Relaxed structures from a DFT study of W on In's site in ZnInGaO4 (R3m)

They can include metastable forms and reference structures, such as a clean host or a free molecule. Learned potentials proposed many of the starting structures, and made any amorphous part.

A periodic cell (Ga9In8O36WZn9, charge +2, net moment 1 μB), relaxed in HSE06:
63
Lattice="-4.966 -8.6013 0 4.966 -8.6013 0 -1.6553 -4.7785 8.5883" pbc="T T T"
Zn 0.013 -11.479 0.044
Zn -3.3 -5.722 0.004
O 0.011 -15.268 0.502
O -1.666 -12.437 0.547
O -3.288 -9.574 0.527
O 3.29 -9.583 0.51
O 0 -9.547 0.545
O 1.678 -12.441 0.583
O -1.667 -6.686 0.569
O 1.658 -6.695 0.55
O -0.008 -3.816 0.569
O -0.001 -17.207 2.395
Ga 0.001 -15.315 2.459
Ga -1.647 -12.43 2.504
Ga 1.652 -12.427 2.53
O 0.003 -11.471 2.469
Ga -3.319 -9.554 2.472
Ga 0.003 -9.563 2.506
Ga 3.324 -9.552 2.469
Ga -1.661 -6.696 2.535
Ga 1.666 -6.698 2.521
Ga 0.001 -3.815 2.533
O -1.626 -14.358 2.566
O 1.629 -14.358 2.59
O -3.305 -11.453 2.589
O 3.312 -11.444 2.591
O -1.669 -8.614 2.58
O 1.68 -8.617 2.567
O 0.004 -5.736 2.558
O -1.492 -18.049 4.519
O -0.006 -15.522 4.522
O -3.286 -15.304 4.511
O -4.969 -12.389 4.522
O -1.627 -12.428 4.462
O 1.636 -12.425 4.474
O 0.004 -9.584 4.464
O -3.468 -9.458 4.512
O -1.679 -6.701 4.517
In -1.667 -14.322 5.517
In 1.667 -14.319 5.519
In -3.279 -11.486 5.485
In -0.002 -11.472 5.548
In 3.286 -11.489 5.506
In -1.63 -8.615 5.5
In 1.633 -8.607 5.51
W -0.003 -17.207 5.582
In 0 -5.733 5.57
O -0.002 -13.433 6.548
O -1.495 -16.348 6.579
O -3.302 -13.364 6.585
O -1.694 -10.499 6.567
O 1.69 -10.497 6.55
O -4.959 -10.289 6.552
O -3.474 -7.756 6.559
O -0.005 -7.66 6.584
O -1.664 -4.77 6.593
Zn -0.006 -13.385 8.545
Zn 1.653 -10.513 8.543
Zn -3.306 -13.373 8.56
Zn -1.662 -10.511 8.578
Zn -3.319 -7.664 8.586
Zn -0.003 -7.657 8.558
Zn -1.653 -4.787 8.577

A periodic cell (Ga9In8O36WZn9, charge +1, net moment 2 μB), relaxed in HSE06:
63
Lattice="-4.966 -8.6013 0 4.966 -8.6013 0 -1.6553 -4.7785 8.5883" pbc="T T T"
Zn 0.006 -11.472 0.004
Zn -4.957 -8.607 0.003
O 0.011 -15.271 0.527
O -3.287 -9.572 0.546
O 3.299 -9.578 0.528
O -1.662 -12.434 0.551
O 1.667 -12.432 0.579
O 0.006 -9.547 0.552
O -1.673 -6.683 0.567
O 1.66 -6.693 0.559
O -0.015 -3.812 0.567
O 0.01 -17.207 2.42
Ga 0.001 -15.307 2.494
O -1.636 -14.351 2.549
Ga -1.648 -12.431 2.514
Ga 1.653 -12.422 2.531
O 0.001 -11.468 2.482
Ga -3.306 -9.559 2.508
Ga 0.01 -9.559 2.515
Ga 3.326 -9.548 2.494
Ga -1.665 -6.69 2.533
Ga 1.659 -6.691 2.527
O -0.004 -5.732 2.525
Ga -0.005 -3.814 2.533
O 1.633 -14.346 2.583
O -3.307 -11.467 2.556
O 3.308 -11.443 2.581
O -1.653 -8.604 2.556
O 1.678 -8.61 2.551
O -1.538 -18.042 4.511
O -0.043 -15.449 4.512
O -3.322 -15.285 4.492
O -4.977 -12.406 4.504
O -1.632 -12.427 4.471
O 1.651 -12.421 4.481
O 0.014 -9.575 4.473
O -3.38 -9.518 4.5
O -1.675 -6.69 4.505
In -1.672 -14.327 5.537
In 1.656 -14.334 5.525
In -3.285 -11.475 5.511
In 3.311 -11.469 5.525
In -1.639 -8.619 5.512
In 1.643 -8.59 5.536
W 0.013 -17.21 5.556
In 0.004 -11.472 5.554
In -0.006 -5.728 5.567
O -1.587 -16.283 6.569
O -3.313 -13.362 6.598
O 0.015 -13.413 6.571
O -1.653 -10.512 6.594
O 1.691 -10.507 6.569
O -4.921 -10.369 6.561
O -3.414 -7.753 6.563
O -0.015 -7.651 6.596
O -1.667 -4.771 6.603
Zn 0.002 -19.097 8.567
Zn 1.642 -16.258 8.568
Zn -3.306 -13.372 8.571
Zn 0.002 -13.382 8.554
Zn -1.662 -10.51 8.585
Zn 1.657 -10.514 8.554
Zn -0.005 -7.654 8.57

A periodic cell (Ga9In8O36WZn9, charge +3), relaxed in DD-RSH-CAM:
63
Lattice="-4.966 -8.6013 0 4.966 -8.6013 0 -1.6553 -4.7785 8.5883" pbc="T T T"
Zn 0.017 -11.478 0.143
Zn -3.291 -5.721 0.065
Zn -1.657 -2.892 0.065
O 0.007 -15.257 0.501
O -3.283 -9.573 0.519
O 3.284 -9.581 0.501
O -1.672 -12.438 0.561
O 1.685 -12.442 0.623
O 0.004 -9.536 0.561
O -1.655 -6.687 0.598
O 1.66 -6.693 0.557
O -0.002 -3.824 0.598
O -0.003 -17.201 2.358
Ga -0.003 -15.317 2.439
Ga -3.329 -9.546 2.446
Ga 3.332 -9.541 2.439
Ga -1.653 -12.425 2.505
Ga 1.654 -12.423 2.549
O 0.001 -11.468 2.464
Ga 0.002 -9.558 2.505
Ga 1.673 -6.699 2.522
O -1.624 -14.358 2.588
O 1.624 -14.363 2.603
O -3.308 -11.437 2.604
O 3.319 -11.427 2.603
O -1.68 -8.618 2.603
O 1.691 -8.617 2.59
Ga -1.661 -6.701 2.552
O 0.011 -5.74 2.61
Ga 0.007 -3.812 2.552
O -1.411 -18.011 4.528
O -0.005 -15.576 4.527
O -3.254 -15.323 4.546
O -4.969 -12.371 4.548
O -1.627 -12.408 4.452
O 1.636 -12.412 4.475
O 0 -9.59 4.452
O -3.544 -9.422 4.52
O -1.702 -6.714 4.548
In -1.663 -14.288 5.468
In 1.663 -14.301 5.49
In -3.275 -11.48 5.458
In -0.005 -11.465 5.522
In 3.285 -11.492 5.491
In -1.627 -8.626 5.459
In 1.611 -8.617 5.467
W -0.014 -17.194 5.631
In 0.002 -5.735 5.579
O -0.006 -13.441 6.508
O -1.708 -10.482 6.531
O 1.706 -10.475 6.508
O -1.392 -16.397 6.608
O -3.291 -13.357 6.562
O -4.955 -10.222 6.58
O -3.555 -7.799 6.58
O -0.009 -7.673 6.562
O -1.672 -4.768 6.574
Zn -0.009 -13.382 8.532
Zn 1.652 -10.504 8.532
Zn -3.302 -13.369 8.553
Zn -1.663 -10.509 8.576
Zn -0.005 -7.659 8.552
Zn -1.652 -4.781 8.572

A periodic cell (Ga9In8O36WZn9, charge +2, net moment 1 μB), relaxed in DD-RSH-CAM:
63
Lattice="-4.966 -8.6013 0 4.966 -8.6013 0 -1.6553 -4.7785 8.5883" pbc="T T T"
Zn 1.666 -14.318 0.017
Zn 3.299 -11.488 0.009
Zn 0.018 -11.482 0.056
O 0.011 -15.27 0.513
O -3.291 -9.572 0.535
O 3.293 -9.58 0.52
O -1.663 -12.437 0.56
O 1.677 -12.439 0.604
O 0.002 -9.55 0.559
O -1.666 -6.686 0.581
O 1.658 -6.696 0.563
O -0.007 -3.818 0.582
O -0.001 -17.206 2.398
Ga 0.001 -15.318 2.459
Ga -1.647 -12.431 2.51
Ga 1.652 -12.427 2.539
O 0.002 -11.472 2.482
Ga -3.322 -9.552 2.472
Ga 0.003 -9.564 2.512
Ga 3.326 -9.55 2.469
Ga -1.662 -6.697 2.541
Ga 1.667 -6.699 2.526
Ga 0.002 -3.814 2.539
O -1.625 -14.359 2.56
O 1.628 -14.359 2.583
O -3.305 -11.451 2.577
O 3.313 -11.442 2.584
O -1.671 -8.615 2.569
O 1.681 -8.617 2.56
O 0.005 -5.736 2.562
O -1.493 -18.05 4.519
O -0.005 -15.523 4.524
O -3.283 -15.305 4.514
O -4.967 -12.387 4.524
O -1.636 -12.431 4.462
O 1.641 -12.428 4.476
O 0.003 -9.576 4.465
O -3.469 -9.458 4.512
O -1.68 -6.702 4.519
In -1.665 -14.324 5.51
In 1.664 -14.323 5.514
In -3.28 -11.482 5.48
In -0.004 -11.471 5.527
In 3.288 -11.484 5.498
In -1.635 -8.615 5.495
In 1.637 -8.608 5.503
W -0.004 -17.206 5.573
In 0.001 -5.734 5.559
O -0.003 -13.426 6.533
O 1.685 -10.5 6.535
O -4.96 -10.281 6.543
O -1.489 -16.351 6.567
O -3.301 -13.364 6.573
O -1.69 -10.501 6.551
O -3.478 -7.757 6.551
O -0.004 -7.662 6.573
O -1.664 -4.77 6.576
Zn -0.005 -13.386 8.548
Zn 1.653 -10.513 8.545
Zn -3.305 -13.374 8.565
Zn -1.662 -10.511 8.581
Zn -0.002 -7.657 8.563
Zn -1.653 -4.786 8.576

A periodic cell (Ga9In8O36WZn9, charge +1, net moment 2 μB), relaxed in DD-RSH-CAM:
63
Lattice="-4.966 -8.6013 0 4.966 -8.6013 0 -1.6553 -4.7785 8.5883" pbc="T T T"
Zn 0.007 -11.473 0.012
Zn -4.956 -8.607 0.003
O 0.012 -15.275 0.536
O 3.303 -9.575 0.536
O -1.659 -12.435 0.566
O 1.666 -12.431 0.592
O -3.29 -9.569 0.558
O 0.007 -9.549 0.566
O -1.671 -6.684 0.576
O 1.659 -6.693 0.57
O -0.013 -3.813 0.577
O 0.009 -17.207 2.431
Ga 0.001 -15.309 2.494
O -1.635 -14.351 2.54
Ga -1.648 -12.431 2.522
Ga 1.652 -12.421 2.536
O -3.306 -11.466 2.548
O 0.001 -11.468 2.498
Ga -3.308 -9.558 2.511
Ga 0.01 -9.56 2.522
Ga 3.327 -9.548 2.494
O -1.654 -8.605 2.548
O 1.679 -8.61 2.541
Ga -1.664 -6.69 2.536
Ga 1.66 -6.692 2.533
O -0.003 -5.731 2.527
Ga -0.003 -3.814 2.536
O 1.634 -14.346 2.571
O 3.31 -11.443 2.57
O -1.542 -18.049 4.509
O -0.038 -15.444 4.509
O -3.318 -15.287 4.492
O -4.976 -12.403 4.505
O -1.64 -12.432 4.475
O 1.653 -12.423 4.479
O 0.014 -9.566 4.475
O -3.378 -9.518 4.501
O -1.678 -6.692 4.505
W 0.001 -17.203 5.549
In -1.669 -14.333 5.533
In 1.657 -14.33 5.518
In -3.288 -11.476 5.509
In 0.004 -11.471 5.536
In 3.306 -11.472 5.519
In -1.638 -8.616 5.509
In 1.648 -8.59 5.533
In -0.004 -5.731 5.552
O -4.926 -10.366 6.549
O -3.418 -7.753 6.55
O -1.596 -16.281 6.567
O -3.312 -13.365 6.588
O 0.014 -13.408 6.558
O -1.653 -10.513 6.578
O 1.687 -10.508 6.558
O -0.012 -7.65 6.587
O -1.663 -4.773 6.587
Zn 0.004 -19.096 8.575
Zn 1.641 -16.259 8.576
Zn -3.306 -13.375 8.578
Zn 0.002 -13.382 8.56
Zn -1.66 -10.51 8.587
Zn 1.658 -10.514 8.561
Zn -0.002 -7.652 8.578
